Crystal record: Hf6FeNi (I4/mmm)

The starting structure is a calculated one from the Alexandria database (agm003766784).

The geometry is from r2SCAN (our DFT code, 500 eV cutoff) under symmetry constraints. Single-point runs followed with the hybrid HSE06 (our DFT code). Values from PBEsol (our DFT code) and the machine-learned potential PET-OMat-S follow a separate relaxation.

Computing times, on virtual CPUs of a shared AMD EPYC server
Method | k-points | One run
r2SCAN (our DFT code) | 8×8×8 | 98 s on 1 CPU
r2SCAN (VASP) | 8×8×8 | not given
PBEsol (our DFT code) | 8×8×8 | 59 s on 1 CPU
r2SCAN (our DFT code, second run) | 8×8×8 | 68 s on 1 CPU
HSE06 (our DFT code) | 8×8×8 | 56 s on 16 CPUs
PET-OMat-S | n/a | under 1 s on 1 CPU
One run is the wall time to compute the 8-atom cell from scratch, at fixed geometry with those k-points, plus any analysis of its bands, orbitals and charges, which differs between methods.

The properties listed below are for a state with no moment on Fe or Ni. HSE06 tends to make a metal's bands too wide and its moments too large, so a GGA is often nearer to measurement. The density of states is a broadened average over interpolated bands, and can be 20% or more from the value at the Fermi level itself.

The crystal is tetragonal (I4/mmm). Its primitive cell in POSCAR format:
Hf6FeNi
1.0
0 -4.4934 0
-4.4934 0 0
2.2467 -2.2467 -7.4267
Fe Ni Hf
1 1 6
Direct
0 0 0
0.5 0.5 0
0.2494 0.7506 0.5012
0.7506 0.2494 0.4988
0.6051 0.8949 0.7897
0.3949 0.1051 0.2103
0.1051 0.3949 0.7897
0.8949 0.6051 0.2103

Property | r2SCAN | HSE06 | PBEsol | PET-OMat-S
Formation energy (eV/atom) | −0.072 | n/a | −0.163 | −0.155
Volume per atom (Å³) | 18.74 | n/a | 18.21 | 18.88
Bulk modulus (GPa) | n/a | n/a | 132 | 117
Density of states at E_F (states/eV per atom) | 0.97 | 0.75 | 1.01 | n/a
Shear modulus (GPa) | n/a | n/a | 56 | 50
Debye temperature from elasticity (K) | n/a | n/a | 257 | 245
Highest phonon at Γ (cm⁻¹) | n/a | n/a | 158 | 159

It has no band gap in r2SCAN. It has none in HSE06 either.

At 0 K, PBEsol finds no imaginary vibration at the zone centre.